Relaxed structures: MgCd3Zn2Se6

In MgCd3Zn2Se6, every Se atom was replaced by S or Te. Each began in the structure of MgCd3Zn2Se6, and the atoms and the lattice relaxed within its symmetry.

MgCd3Zn2Se6 (P3m1), relaxed in PBEsol (VASP):
{"group": "P3m1", "cell": {"a": 4.17, "c": 20.645}, "sites": [["Cd", "1b", "1/3", "2/3", 0.6703], ["Cd", "1c", "2/3", "1/3", 0.4951], ["Cd", "1c", "2/3", "1/3", 0.8459], ["Mg", "1b", "1/3", "2/3", 0.322], ["Se", "1b", "1/3", "2/3", 0.1273], ["Se", "1b", "1/3", "2/3", 0.4464], ["Se", "1b", "1/3", "2/3", 0.7974], ["Se", "1c", "2/3", "1/3", 0.2809], ["Se", "1c", "2/3", "1/3", 0.6221], ["Se", "1c", "2/3", "1/3", 0.9734], ["Zn", "1b", "1/3", "2/3", 0.0084], ["Zn", "1c", "2/3", "1/3", 0.1625]]}

MgCd3Zn2Se6 (P3m1), relaxed in WC (GPAW):
{"group": "P3m1", "cell": {"a": 4.165, "c": 20.624}, "sites": [["Cd", "1b", "1/3", "2/3", 0.6704], ["Cd", "1c", "2/3", "1/3", 0.4955], ["Cd", "1c", "2/3", "1/3", 0.8456], ["Mg", "1b", "1/3", "2/3", 0.3223], ["Se", "1b", "1/3", "2/3", 0.127], ["Se", "1b", "1/3", "2/3", 0.447], ["Se", "1b", "1/3", "2/3", 0.7973], ["Se", "1c", "2/3", "1/3", 0.2807], ["Se", "1c", "2/3", "1/3", 0.6224], ["Se", "1c", "2/3", "1/3", 0.9731], ["Zn", "1b", "1/3", "2/3", 0.0081], ["Zn", "1c", "2/3", "1/3", 0.1623]]}

MgCd3Zn2Se6 (P3m1), relaxed in r2SCAN (GPAW):
{"group": "P3m1", "cell": {"a": 4.187, "c": 20.752}, "sites": [["Cd", "1b", "1/3", "2/3", 0.6702], ["Cd", "1c", "2/3", "1/3", 0.4947], ["Cd", "1c", "2/3", "1/3", 0.846], ["Mg", "1b", "1/3", "2/3", 0.3218], ["Se", "1b", "1/3", "2/3", 0.1274], ["Se", "1b", "1/3", "2/3", 0.4457], ["Se", "1b", "1/3", "2/3", 0.7973], ["Se", "1c", "2/3", "1/3", 0.2811], ["Se", "1c", "2/3", "1/3", 0.6218], ["Se", "1c", "2/3", "1/3", 0.9736], ["Zn", "1b", "1/3", "2/3", 0.009], ["Zn", "1c", "2/3", "1/3", 0.163]]}

MgCd3Zn2S6 (P3m1), relaxed in PBEsol (VASP):
{"group": "P3m1", "cell": {"a": 3.981, "c": 19.692}, "sites": [["Cd", "1b", "1/3", "2/3", 0.6703], ["Cd", "1c", "2/3", "1/3", 0.4939], ["Cd", "1c", "2/3", "1/3", 0.8469], ["Mg", "1b", "1/3", "2/3", 0.3208], ["S", "1b", "1/3", "2/3", 0.128], ["S", "1b", "1/3", "2/3", 0.4447], ["S", "1b", "1/3", "2/3", 0.7978], ["S", "1c", "2/3", "1/3", 0.2806], ["S", "1c", "2/3", "1/3", 0.6213], ["S", "1c", "2/3", "1/3", 0.975], ["Zn", "1b", "1/3", "2/3", 0.0097], ["Zn", "1c", "2/3", "1/3", 0.1628]]}

MgCd3Zn2Te6 (P3m1), relaxed in PBEsol (VASP):
{"group": "P3m1", "cell": {"a": 4.468, "c": 22.187}, "sites": [["Cd", "1b", "1/3", "2/3", 0.6706], ["Cd", "1c", "2/3", "1/3", 0.4977], ["Cd", "1c", "2/3", "1/3", 0.8439], ["Mg", "1b", "1/3", "2/3", 0.3247], ["Te", "1b", "1/3", "2/3", 0.1255], ["Te", "1b", "1/3", "2/3", 0.4503], ["Te", "1b", "1/3", "2/3", 0.7968], ["Te", "1c", "2/3", "1/3", 0.2804], ["Te", "1c", "2/3", "1/3", 0.6238], ["Te", "1c", "2/3", "1/3", 0.9705], ["Zn", "1b", "1/3", "2/3", 0.0062], ["Zn", "1c", "2/3", "1/3", 0.1615]]}

MgCd3Zn2Te6 (P3m1), relaxed in WC (GPAW):
{"group": "P3m1", "cell": {"a": 4.458, "c": 22.143}, "sites": [["Cd", "1b", "1/3", "2/3", 0.6707], ["Cd", "1c", "2/3", "1/3", 0.4981], ["Cd", "1c", "2/3", "1/3", 0.8437], ["Mg", "1b", "1/3", "2/3", 0.325], ["Te", "1b", "1/3", "2/3", 0.1252], ["Te", "1b", "1/3", "2/3", 0.4508], ["Te", "1b", "1/3", "2/3", 0.7967], ["Te", "1c", "2/3", "1/3", 0.2802], ["Te", "1c", "2/3", "1/3", 0.624], ["Te", "1c", "2/3", "1/3", 0.9701], ["Zn", "1b", "1/3", "2/3", 0.0059], ["Zn", "1c", "2/3", "1/3", 0.1612]]}

MgCd3Zn2Te6 (P3m1), relaxed in r2SCAN (GPAW):
{"group": "P3m1", "cell": {"a": 4.494, "c": 22.325}, "sites": [["Cd", "1b", "1/3", "2/3", 0.6704], ["Cd", "1c", "2/3", "1/3", 0.4973], ["Cd", "1c", "2/3", "1/3", 0.8439], ["Mg", "1b", "1/3", "2/3", 0.3245], ["Te", "1b", "1/3", "2/3", 0.1257], ["Te", "1b", "1/3", "2/3", 0.4497], ["Te", "1b", "1/3", "2/3", 0.7966], ["Te", "1c", "2/3", "1/3", 0.2808], ["Te", "1c", "2/3", "1/3", 0.6234], ["Te", "1c", "2/3", "1/3", 0.9706], ["Zn", "1b", "1/3", "2/3", 0.0067], ["Zn", "1c", "2/3", "1/3", 0.1621]]}

MgCd3Zn2Te6 (P3m1), relaxed in HSE06 (VASP):
{"group": "P3m1", "cell": {"a": 4.514, "c": 22.373}, "sites": [["Cd", "1b", "1/3", "2/3", 0.6699], ["Cd", "1c", "2/3", "1/3", 0.4967], ["Cd", "1c", "2/3", "1/3", 0.8434], ["Mg", "1b", "1/3", "2/3", 0.3247], ["Te", "1b", "1/3", "2/3", 0.1262], ["Te", "1b", "1/3", "2/3", 0.4496], ["Te", "1b", "1/3", "2/3", 0.7965], ["Te", "1c", "2/3", "1/3", 0.282], ["Te", "1c", "2/3", "1/3", 0.6232], ["Te", "1c", "2/3", "1/3", 0.9702], ["Zn", "1b", "1/3", "2/3", 0.0066], ["Zn", "1c", "2/3", "1/3", 0.1627]]}

MgCd3Zn2S6 (P3m1), held on the lattice of MgCd3Zn2Se6, relaxed in PBEsol (VASP):
{"group": "P3m1", "cell": {"a": 4.17, "c": 20.645}, "sites": [["Cd", "1b", "1/3", "2/3", 0.6694], ["Cd", "1c", "2/3", "1/3", 0.4941], ["Cd", "1c", "2/3", "1/3", 0.8449], ["Mg", "1b", "1/3", "2/3", 0.3213], ["S", "1b", "1/3", "2/3", 0.1275], ["S", "1b", "1/3", "2/3", 0.4466], ["S", "1b", "1/3", "2/3", 0.7977], ["S", "1c", "2/3", "1/3", 0.2806], ["S", "1c", "2/3", "1/3", 0.6223], ["S", "1c", "2/3", "1/3", 0.9736], ["Zn", "1b", "1/3", "2/3", 0.0101], ["Zn", "1c", "2/3", "1/3", 0.1637]]}

MgCd3Zn2S6 (P3m1), held on the lattice of MgCd3Zn2Se6, relaxed in HSE06 (VASP):
{"group": "P3m1", "cell": {"a": 4.208, "c": 20.783}, "sites": [["Cd", "1b", "1/3", "2/3", 0.6685], ["Cd", "1c", "2/3", "1/3", 0.4929], ["Cd", "1c", "2/3", "1/3", 0.8443], ["Mg", "1b", "1/3", "2/3", 0.3217], ["S", "1b", "1/3", "2/3", 0.1283], ["S", "1b", "1/3", "2/3", 0.4459], ["S", "1b", "1/3", "2/3", 0.7974], ["S", "1c", "2/3", "1/3", 0.2822], ["S", "1c", "2/3", "1/3", 0.6217], ["S", "1c", "2/3", "1/3", 0.9735], ["Zn", "1b", "1/3", "2/3", 0.0105], ["Zn", "1c", "2/3", "1/3", 0.1647]]}
